Computed properties of ReSeTe (R3m)

This crystal was built from MoSeTe (R3m; itself made from MoSe2 by substitution) by replacing Mo by Re.

We optimised the atoms and lattice with plane-wave PBE+D3(BJ) in GPAW, keeping the symmetry.

Computing times, on virtual CPUs of a shared server
Method | k-points | One run
PBE+D3(BJ) (GPAW) | 12×12×12 | 3.7 min on 4 CPUs
r2SCAN+rVV10 (VASP) | 12×12×12 | not given
One run is the wall time to compute the 3-atom cell from scratch, at fixed geometry with those k-points, plus any analysis of its bands, orbitals and charges, which differs between methods.

A machine-learned potential finds that this structure, once disturbed, distorts and gains at least 81 meV per atom. The density of states is a broadened average over interpolated bands, and can be 20% or more from the value at the Fermi level itself. The Fermi velocity is from interpolated bands, which at times puts it 10 to 20% too low.

Property | PBE+D3(BJ)
Formation energy (eV/atom) | 0.068
Volume per atom (Å³) | 21.25
Density of states at E_F (states/eV per atom) | 0.82
Mean Fermi velocity (10⁵ m/s) | 3.4

It has no band gap in PBE+D3(BJ), and the states at the Fermi level are mainly Re d.

In PBE+D3(BJ) it is unstable against its elements.

The crystal is trigonal, R3m (No. 160, hexagonal axes), with a = 3.298 Å, c = 20.305 Å. Its sites are Se 3a (0, 0, 0.2478); Re 3a (0, 0, 0.6608); Te 3a (0, 0, 0.4251).